Relaxed structures: Pb3Zn2S2Te3

Films of Pb3Zn2S2Te3 with (010) faces were cut to different thicknesses. Each has the bulk's composition, and bare surfaces. Indices refer to the conventional cell of the ordered crystal (Cm). The in-plane lattice was held at the bulk's, and all atoms relaxed.

The (010) surface of Pb3Zn2S2Te3 (Cm), 4.1 Å film, relaxed in HSE06:
20
Lattice="13.832 0.1743 0 -0.6103 11.1506 0 0 0 15.0443" pbc="T T F"
S 0.623 7.293 5.932
Pb 0.365 2.135 6.285
Pb 10.07 5.74 6.394
Pb 3.026 6.255 6.457
Te 5.007 1.872 6.575
Te 11.2 2.875 6.644
Te 8.129 9.809 6.79
Zn -0.359 8.899 7.244
S 7.498 5.53 7.272
Zn 7.023 0.465 7.381
Zn -0.198 5.953 7.663
Zn 6.862 3.411 7.801
S 0.277 11.018 7.772
Te 1.518 4.147 8.254
Te 3.978 8.363 8.4
Te 11.618 7.535 8.469
Pb 10.247 0.767 8.587
Pb 3.459 0.078 8.651
Pb 6.976 7.798 8.759
S 7.844 1.805 9.113

The (010) surface of Pb3Zn2S2Te3 (Cm), 4.1 Å film, relaxed in PBEsol:
20
Lattice="13.5186 0.0128 0 -0.7195 10.6991 0 0 0 15.0443" pbc="T T F"
S 0.401 6.905 6.027
Te 4.819 1.723 6.372
Pb 0.461 2.049 6.378
Pb 9.866 5.539 6.369
Pb 2.871 5.959 6.542
Te 10.977 2.693 6.571
Te 7.897 9.316 6.575
S 7.236 5.241 7.064
Zn 6.781 0.268 7.24
Zn -0.472 8.505 7.38
Zn 6.647 3.162 7.665
Zn -0.338 5.611 7.804
S 0.117 10.584 7.98
Pb 9.99 0.616 8.502
Te 1.497 3.96 8.47
Te 3.858 8.037 8.473
Pb 3.466 0.183 8.675
Te 11.218 7.079 8.673
Pb 6.86 7.405 8.667
S 7.52 1.561 9.018

The (010) surface of Pb3Zn2S2Te3 (Cm), 4.1 Å film, relaxed in r2SCAN:
20
Lattice="13.8244 0.1656 0 -0.6152 11.0113 0 0 0 15.0443" pbc="T T F"
S 0.598 7.182 5.945
Pb 0.38 2.118 6.299
Pb 10.083 5.704 6.396
Te 5.011 1.868 6.523
Pb 3.018 6.134 6.482
Te 11.188 2.83 6.63
Te 8.104 9.677 6.71
S 7.485 5.457 7.235
Zn 7.018 0.464 7.345
Zn -0.357 8.78 7.266
Zn -0.201 5.886 7.699
Zn 6.863 3.357 7.778
S 0.265 10.88 7.81
Te 1.5 4.089 8.335
Te 3.968 8.253 8.415
Te 11.615 7.456 8.521
Pb 3.479 0.116 8.649
Pb 10.238 0.711 8.563
Pb 6.984 7.707 8.745
S 7.818 1.759 9.099

The (010) surface of Pb3Zn2S2Te3 (Cm), 6.1 Å film, relaxed in HSE06:
30
Lattice="13.832 0.1743 0 -0.6103 11.1506 0 0 0 17.0886" pbc="T T F"
Te 11.783 2.358 6.087
Te 8.352 10.115 6.325
S 0.434 7.125 6.417
Te 5.135 1.892 6.485
Pb 9.213 4.674 6.545
Pb 4.189 6.683 6.507
Pb 0.523 2.457 6.83
S 6.502 5.541 6.791
Zn 6.083 11.074 6.821
Zn 13.092 8.924 7.137
Pb 3.421 0.679 8.544
Pb 10.271 0.698 8.544
S 8.511 3.002 8.544
Zn 6.257 3.833 8.544
Te 2.891 4.816 8.544
Zn 0.902 6.565 8.544
Te 10.45 6.569 8.544
Pb 7.68 7.913 8.544
Te 4.549 9.208 8.544
S 12.481 10.482 8.544
Zn 13.092 8.924 9.952
Pb 0.523 2.457 10.258
S 6.502 5.541 10.297
Zn 6.083 11.074 10.267
Pb 9.213 4.674 10.544
Te 5.135 1.892 10.603
Pb 4.189 6.683 10.581
S 0.434 7.125 10.671
Te 8.352 10.115 10.764
Te 11.783 2.358 11.002

The (010) surface of Pb3Zn2S2Te3 (Cm), 6.1 Å film, relaxed in PBEsol:
30
Lattice="13.5186 0.0128 0 -0.7195 10.6991 0 0 0 17.0886" pbc="T T F"
Te 11.554 2.308 6.218
Te 8.06 9.661 6.314
S 0.325 6.774 6.418
Te 4.924 1.825 6.518
Pb 3.907 6.31 6.528
Pb 9.117 4.383 6.565
Pb 0.733 2.216 6.842
S 6.273 5.301 6.791
Zn 5.852 10.653 6.887
Zn 12.529 8.277 7.194
Pb 3.233 0.494 8.544
Pb 10.146 0.612 8.544
S 8.25 2.783 8.544
Zn 6.024 3.628 8.544
Te 2.565 4.355 8.544
Zn 0.689 6.226 8.544
Te 10.305 6.366 8.544
Pb 7.408 7.479 8.544
Te 4.365 8.716 8.544
S 12.094 9.953 8.544
Zn 12.529 8.277 9.895
Pb 0.733 2.216 10.247
Zn 5.852 10.653 10.202
S 6.273 5.301 10.297
Pb 9.117 4.383 10.523
Te 4.924 1.825 10.571
Pb 3.907 6.31 10.561
S 0.325 6.774 10.67
Te 8.06 9.661 10.775
Te 11.554 2.308 10.87

The (010) surface of Pb3Zn2S2Te3 (Cm), 6.1 Å film, relaxed in r2SCAN:
30
Lattice="13.8244 0.1656 0 -0.6152 11.0113 0 0 0 17.0886" pbc="T T F"
Te 11.762 2.319 6.127
Te 8.324 9.991 6.303
S 0.422 7.009 6.425
Te 5.139 1.886 6.477
Pb 9.243 4.587 6.528
Pb 4.17 6.613 6.48
S 6.499 5.496 6.789
Zn 6.073 10.941 6.849
Pb 0.541 2.443 6.878
Zn 13.07 8.775 7.166
Pb 3.398 0.691 8.544
Pb 10.259 0.684 8.544
S 8.48 2.95 8.544
Zn 6.251 3.806 8.544
Te 2.89 4.75 8.544
Zn 0.893 6.469 8.544
Te 10.487 6.478 8.544
Pb 7.673 7.77 8.544
Te 4.548 9.095 8.544
S 12.466 10.346 8.544
Zn 13.07 8.775 9.922
Pb 0.541 2.443 10.211
Zn 6.073 10.941 10.24
S 6.499 5.496 10.3
Te 5.139 1.886 10.612
Pb 9.243 4.587 10.561
Pb 4.17 6.613 10.609
S 0.422 7.009 10.664
Te 8.324 9.991 10.786
Te 11.762 2.319 10.961

The (010) surface of Pb3Zn2S2Te3 (Cm), 8.2 Å film, relaxed in HSE06:
40
Lattice="13.832 0.1743 0 -0.6103 11.1506 0 0 0 19.1328" pbc="T T F"
Te 5.002 1.257 5.832
Pb 10.496 5.663 6.149
Pb 2.565 6.495 6.127
Te 11.397 2.724 6.393
S 0.077 7.48 6.38
Te 8.428 10.109 6.407
Pb 0.334 1.796 6.846
S 7.883 5.574 6.763
Zn 7.199 0.714 6.957
Pb 2.857 10.93 7.738
Te 4.235 8.201 7.922
Zn 12.786 8.929 7.858
Te 1.643 4.259 8.153
Pb 7.4 7.942 8.172
Zn -0.04 6.237 8.438
Zn 7.448 4.293 8.543
Pb 10.496 0.767 8.621
S 7.955 2.058 8.79
Te 11.162 6.883 8.799
S 12.895 10.938 8.799
Te 4.551 1.22 10.334
S 6.284 5.276 10.334
S 0.734 7.546 10.343
Pb 3.275 6.255 10.512
Zn 0.226 9.781 10.59
Zn 7.181 0.749 10.695
Pb 0.789 2.28 10.96
Te 8.254 9.921 10.979
Te 11.457 2.713 11.211
Zn 6.175 3.267 11.275
Pb 10.078 5.442 11.395
Zn -0.022 6.202 12.175
Pb 6.945 7.458 12.287
S 0.662 11.062 12.369
Te 1.817 4.447 12.726
Te 4.176 8.213 12.74
S 7.298 1.992 12.752
Pb 9.786 1.007 13.006
Pb 3.275 11.151 12.984
Te 11.613 6.919 13.301

The (010) surface of Pb3Zn2S2Te3 (Cm), 8.2 Å film, relaxed in PBEsol:
40
Lattice="13.5186 0.0128 0 -0.7195 10.6991 0 0 0 19.1328" pbc="T T F"
Te 4.958 1.425 5.893
Pb 10.273 5.386 6.158
Pb 2.381 6.132 6.209
Te 11.104 2.466 6.323
Te 8.203 9.629 6.307
S -0.13 7.117 6.426
S 7.611 5.173 6.597
Pb 0.352 1.599 6.804
Zn 7.085 0.611 6.945
Pb 2.603 10.51 7.608
Te 4.049 7.866 7.947
Zn 12.42 8.427 7.977
Pb 7.196 7.478 8.089
Te 1.502 3.974 8.291
Zn 7.261 4.011 8.439
Zn -0.228 5.905 8.477
Pb 10.319 0.6 8.619
S 7.786 1.848 8.847
Te 10.69 6.529 8.889
S 12.557 10.433 8.899
Te 4.29 1.173 10.244
S 6.158 5.077 10.233
S 0.667 7.191 10.286
Pb 3.2 5.943 10.513
Zn 6.891 0.562 10.656
Zn 0.141 9.354 10.693
Te 7.902 9.33 10.842
Pb 0.797 2.122 11.044
Te 11.168 2.523 11.186
Zn 6.02 3.071 11.155
Pb 9.722 5.167 11.525
Zn -0.034 5.954 12.187
Pb 6.751 6.955 12.329
S 0.492 10.516 12.536
S 6.989 1.774 12.707
Te 1.803 4.273 12.825
Te 3.985 7.809 12.81
Pb 9.5 0.789 12.924
Pb 3.874 0.03 12.975
Te 11.357 6.781 13.239

The (010) surface of Pb3Zn2S2Te3 (Cm), 8.2 Å film, relaxed in r2SCAN:
40
Lattice="13.8244 0.1656 0 -0.6152 11.0113 0 0 0 19.1328" pbc="T T F"
Te 5.037 1.343 5.866
Pb 10.487 5.616 6.13
Pb 2.559 6.397 6.137
Te 11.377 2.681 6.371
S 0.068 7.4 6.391
Te 8.411 9.973 6.358
S 7.864 5.455 6.733
Pb 0.332 1.718 6.808
Zn 7.213 0.706 6.961
Pb 2.835 10.835 7.713
Te 4.224 8.108 7.94
Zn 12.789 8.815 7.888
Te 1.607 4.167 8.166
Pb 7.39 7.821 8.16
Zn -0.066 6.151 8.436
Zn 7.46 4.219 8.531
Pb 10.504 0.724 8.604
S 7.963 2.01 8.81
Te 11.134 6.818 8.804
S 12.903 10.813 8.83
Te 4.529 1.23 10.329
S 6.298 5.225 10.303
S 0.743 7.433 10.323
Pb 3.284 6.147 10.529
Zn 0.24 9.642 10.601
Zn 7.154 0.728 10.697
Pb 0.786 2.233 10.973
Te 8.211 9.755 10.966
Te 11.444 2.685 11.193
Zn 6.185 3.226 11.244
Pb 10.055 5.412 11.419
Zn -0.007 6.129 12.172
Pb 6.937 7.306 12.325
S 0.645 10.878 12.399
S 7.288 1.977 12.742
Te 1.806 4.385 12.775
Te 4.157 8.104 12.762
Pb 9.779 0.974 12.996
Pb 3.267 11.039 13.003
Te 11.642 6.932 13.267
